Relaxed structures: CdSiP2

In CdSiP2, a fraction x of the Si atoms was replaced by Ge. Every composition used one cell of 8 atoms with 2 of these sites, and the atoms and the lattice relaxed.

Cd2SiGeP4 (I-4), relaxed in MS1 (VASP):
{"group": "I-4", "cell": {"a": 5.73, "c": 10.703}, "sites": [["Cd", "2a", 0, 0, 0], ["Cd", "2c", 0, 0.5, 0.25], ["Ge", "2d", 0, 0.5, 0.75], ["P", "8g", 0.2093, 0.756, 0.622], ["Si", "2b", 0, 0, 0.5]]}

CdGeP2 (I-42d), relaxed in HSE06 (VASP):
{"group": "I-42d", "cell": {"a": 5.759, "c": 10.834}, "sites": [["Cd", "4a", 0, 0, 0], ["Ge", "4b", 0, 0, 0.5], ["P", "8d", 0.2153, 0.75, 0.625]]}
